Relaxed structures: La4Pd2Ag5

Films of La4Pd2Ag5 with (100) faces were cut to different thicknesses. Each has the bulk's composition, and bare surfaces. Indices refer to the conventional cell of the ordered crystal (P2/m). The in-plane lattice was held at the bulk's, and all atoms relaxed.

The (100) surface of La4Pd2Ag5 (P2/m), 7.4 Å film, relaxed in r2SCAN:
11
Lattice="9.2397 0 0 0 3.9766 0 0 0 19.2534" pbc="T T F"
Pd 3.599 1.988 6.6
La 1.613 0 7.28
La 5.645 0 7.477
Ag 8.185 1.988 7.476
Ag 3.683 1.988 9.352
Ag 0.589 1.988 9.627
Ag 6.734 1.988 9.901
La 4.773 0 11.777
Ag 2.233 1.988 11.777
La 8.804 0 11.974
Pd 6.819 1.988 12.654

The (100) surface of La4Pd2Ag5 (P2/m), 7.4 Å film, relaxed in PBEsol:
11
Lattice="8.9771 0 0 0 3.967 0 0 0 19.2534" pbc="T T F"
Pd 3.513 1.983 6.606
La 1.574 0 7.333
Ag 7.963 1.983 7.453
La 5.499 0 7.559
Ag 3.557 1.983 9.347
Ag 0.572 1.983 9.627
Ag 6.565 1.983 9.906
La 4.623 0 11.695
Ag 2.159 1.983 11.801
La 8.547 0 11.92
Pd 6.609 1.983 12.648

The (100) surface of La4Pd2Ag5 (P2/m), 22.1 Å film, relaxed in r2SCAN:
33
Lattice="9.2397 0 0 0 3.9766 0 0 0 34.0123" pbc="T T F"
Pd 4.261 1.988 6.097
La 2.221 0 7.23
La 6.315 0 7.196
Ag 8.9 1.988 8.01
Ag 4.3 1.988 8.791
Ag 1.785 1.988 9.806
Ag 6.814 1.988 9.831
La 4.56 0 11.379
La 8.893 0 11.411
Ag 2.052 1.988 12.505
Pd 7.002 1.988 12.604
Pd 4.491 1.988 13.819
Ag 9.182 1.988 14.405
La 6.656 0 14.904
La 2.528 0 14.961
Ag 4.419 1.988 16.631
Ag 1.178 1.988 17.006
Ag 7.176 1.988 17.381
La 4.94 0 19.109
La 9.068 0 19.052
Ag 2.414 1.988 19.607
Pd 7.104 1.988 20.194
Pd 4.594 1.988 21.408
Ag 0.304 1.988 21.507
La 2.703 0 22.601
La 7.036 0 22.634
Ag 0.571 1.988 24.206
Ag 4.782 1.988 24.181
Ag 7.296 1.988 25.222
Ag 2.696 1.988 26.002
La 0.135 0 26.783
La 5.281 0 26.816
Pd 7.335 1.988 27.915

The (100) surface of La4Pd2Ag5 (P2/m), 22.1 Å film, relaxed in PBEsol:
33
Lattice="8.9771 0 0 0 3.967 0 0 0 34.0123" pbc="T T F"
Pd 4.17 1.983 6.217
La 2.173 0 7.336
La 6.173 0 7.309
Ag 8.664 1.983 8.05
Ag 4.187 1.983 8.882
Ag 1.71 1.983 9.9
Ag 6.66 1.983 9.914
La 4.396 0 11.435
La 8.626 0 11.483
Ag 1.937 1.983 12.58
Pd 6.759 1.983 12.653
Pd 4.321 1.983 13.909
Ag 8.846 1.983 14.498
La 6.394 0 14.94
La 2.398 0 14.98
Ag 4.213 1.983 16.704
Ag 1.145 1.983 17.006
Ag 7.054 1.983 17.308
La 8.868 0 19.032
La 4.872 0 19.072
Ag 2.421 1.983 19.515
Pd 6.945 1.983 20.104
Ag 0.353 1.983 21.432
Pd 4.507 1.983 21.359
La 2.64 0 22.529
La 6.871 0 22.577
Ag 0.58 1.983 24.112
Ag 4.607 1.983 24.098
Ag 7.079 1.983 25.13
Ag 2.602 1.983 25.962
La 0.116 0 26.676
La 5.093 0 26.703
Pd 7.096 1.983 27.796
